Relaxed structures: Ag6AlBi

A uniaxial stress strained Ag6AlBi along [010]. Positive strain is tensile. Indices refer to the conventional cell of the ordered crystal (Pmm2). The atoms and the rest of the lattice relaxed, so that the only stress is the imposed one.

Ag6AlBi (Pmm2), -0.75% uniaxial strain along [010], relaxed in PBE:
{"group": "Pmm2", "cell": {"a": 4.726, "b": 6.479, "c": 5.032}, "sites": [["Ag", "1b", 0, 0.5, 0.2968], ["Ag", "1c", 0.5, 0, 0.6607], ["Ag", "2g", 0, 0.2225, 0.8336], ["Ag", "2h", 0.5, 0.225, 0.1783], ["Al", "1a", 0, 0, 0.3277], ["Bi", "1d", 0.5, 0.5, 0.691]]}

Ag6AlBi (Pmm2), +0.75% uniaxial strain along [010], relaxed in PBE:
{"group": "Pmm2", "cell": {"a": 4.702, "b": 6.577, "c": 4.994}, "sites": [["Ag", "1b", 0, 0.5, 0.2933], ["Ag", "1c", 0.5, 0, 0.663], ["Ag", "2g", 0, 0.2205, 0.8309], ["Ag", "2h", 0.5, 0.2235, 0.1808], ["Al", "1a", 0, 0, 0.3255], ["Bi", "1d", 0.5, 0.5, 0.6949]]}

Ag6AlBi (Pmm2), +1.5% uniaxial strain along [010], relaxed in PBE:
{"group": "Pmm2", "cell": {"a": 4.693, "b": 6.626, "c": 4.97}, "sites": [["Ag", "1b", 0, 0.5, 0.2915], ["Ag", "1c", 0.5, 0, 0.6646], ["Ag", "2g", 0, 0.2197, 0.829], ["Ag", "2h", 0.5, 0.2228, 0.1823], ["Al", "1a", 0, 0, 0.3237], ["Bi", "1d", 0.5, 0.5, 0.6976]]}

Ag6AlBi (Pmm2), +1.5% uniaxial strain along [010], other dimensions held, relaxed in PBE:
{"group": "Pmm2", "cell": {"a": 4.713, "b": 6.626, "c": 5.014}, "sites": [["Ag", "1b", 0, 0.5, 0.292], ["Ag", "1c", 0.5, 0, 0.6622], ["Ag", "2g", 0, 0.2194, 0.8315], ["Ag", "2h", 0.5, 0.2227, 0.1805], ["Al", "1a", 0, 0, 0.3258], ["Bi", "1d", 0.5, 0.5, 0.6958]]}
